Relaxed structures: MgSnZn2O4

Hydrostatic pressure was applied to MgSnZn2O4. The atoms and the lattice relaxed at each pressure.

MgSnZn2O4 (C2/m), unstable to distortion according to a learned potential, relaxed in r2SCAN (VASP):
{"group": "C2/m", "cell": {"a": 10.136, "b": 3.039, "c": 6.165, "beta": 97.09}, "sites": [["Mg", "2d", 0, 0.5, 0.5], ["O", "4i", 0.123, 0, 0.3813], ["O", "4i", 0.1314, 0.5, 0.7939], ["Sn", "2a", 0, 0, 0], ["Zn", "4i", 0.2423, 0, 0.6985]]}

MgSnZn2O4 (C2/m), unstable to distortion according to a learned potential, relaxed in PBE+D3(BJ) (SIESTA):
{"group": "C2/m", "cell": {"a": 10.203, "b": 3.085, "c": 6.071, "beta": 98.27}, "sites": [["Mg", "2d", 0, 0.5, 0.5], ["O", "4i", 0.1232, 0, 0.3826], ["O", "4i", 0.1346, 0.5, 0.8046], ["Sn", "2a", 0, 0, 0], ["Zn", "4i", 0.2447, 0, 0.7077]]}

MgSnZn2O4 (C2/m), at 4 GPa, relaxed in r2SCAN (VASP):
{"group": "C2/m", "cell": {"a": 10.051, "b": 3.018, "c": 6.053, "beta": 98.23}, "sites": [["Mg", "2d", 0, 0.5, 0.5], ["O", "4i", 0.1219, 0, 0.3826], ["O", "4i", 0.1345, 0.5, 0.8002], ["Sn", "2a", 0, 0, 0], ["Zn", "4i", 0.2445, 0, 0.7044]]}

MgSnZn2O4 (C2/m), at 4 GPa, relaxed in PBE (GPAW):
{"group": "C2/m", "cell": {"a": 10.159, "b": 3.058, "c": 6.092, "beta": 97.66}, "sites": [["Mg", "2d", 0, 0.5, 0.5], ["O", "4i", 0.1227, 0, 0.3811], ["O", "4i", 0.1331, 0.5, 0.8011], ["Sn", "2a", 0, 0, 0], ["Zn", "4i", 0.2436, 0, 0.7042]]}

MgSnZn2O4 (C2/m), at 4 GPa, relaxed in PBE+D3(BJ) (SIESTA):
{"group": "C2/m", "cell": {"a": 10.136, "b": 3.062, "c": 5.943, "beta": 99.22}, "sites": [["Mg", "2d", 0, 0.5, 0.5], ["O", "4i", 0.1226, 0, 0.386], ["O", "4i", 0.1379, 0.5, 0.8132], ["Sn", "2a", 0, 0, 0], ["Zn", "4i", 0.2477, 0, 0.7149]]}

MgSnZn2O4 (C2/m), at 8 GPa, relaxed in r2SCAN (VASP):
{"group": "C2/m", "cell": {"a": 9.974, "b": 3.0, "c": 5.956, "beta": 99.2}, "sites": [["Mg", "2d", 0, 0.5, 0.5], ["O", "4i", 0.1213, 0, 0.3846], ["O", "4i", 0.1373, 0.5, 0.8065], ["Sn", "2a", 0, 0, 0], ["Zn", "4i", 0.2471, 0, 0.7107]]}

MgSnZn2O4 (C2/m), at 8 GPa, relaxed in PBE (GPAW):
{"group": "C2/m", "cell": {"a": 10.074, "b": 3.039, "c": 5.98, "beta": 98.76}, "sites": [["Mg", "2d", 0, 0.5, 0.5], ["O", "4i", 0.1219, 0, 0.3838], ["O", "4i", 0.1363, 0.5, 0.8085], ["Sn", "2a", 0, 0, 0], ["Zn", "4i", 0.2466, 0, 0.7112]]}

MgSnZn2O4 (C2/m), at 8 GPa, relaxed in PBE+D3(BJ) (SIESTA):
{"group": "C2/m", "cell": {"a": 10.091, "b": 3.049, "c": 5.813, "beta": 100.22}, "sites": [["Mg", "2d", 0, 0.5, 0.5], ["O", "4i", 0.1225, 0, 0.3904], ["O", "4i", 0.1411, 0.5, 0.8226], ["Sn", "2a", 0, 0, 0], ["Zn", "4i", 0.249, 0.5, 0.2764]]}

MgSnZn2O4 (C2/m), at 12 GPa, relaxed in r2SCAN (VASP):
{"group": "C2/m", "cell": {"a": 9.924, "b": 2.984, "c": 5.865, "beta": 100.01}, "sites": [["Mg", "2d", 0, 0.5, 0.5], ["O", "4i", 0.1209, 0, 0.387], ["O", "4i", 0.1395, 0.5, 0.8123], ["Sn", "2a", 0, 0, 0], ["Zn", "4i", 0.2495, 0, 0.7165]]}

MgSnZn2O4 (C2/m), at 12 GPa, relaxed in PBE (GPAW):
{"group": "C2/m", "cell": {"a": 10.013, "b": 3.023, "c": 5.876, "beta": 99.68}, "sites": [["Mg", "2d", 0, 0.5, 0.5], ["O", "4i", 0.1216, 0, 0.3868], ["O", "4i", 0.1389, 0.5, 0.8155], ["Sn", "2a", 0, 0, 0], ["Zn", "4i", 0.2493, 0, 0.7179]]}

MgSnZn2O4 (C2/m), at 12 GPa, relaxed in PBE+D3(BJ) (SIESTA):
{"group": "C2/m", "cell": {"a": 10.064, "b": 3.038, "c": 5.698, "beta": 100.86}, "sites": [["Mg", "2d", 0, 0.5, 0.5], ["O", "4i", 0.1227, 0, 0.3944], ["O", "4i", 0.1433, 0.5, 0.8306], ["Sn", "2a", 0, 0, 0], ["Zn", "4i", 0.2463, 0.5, 0.2687]]}
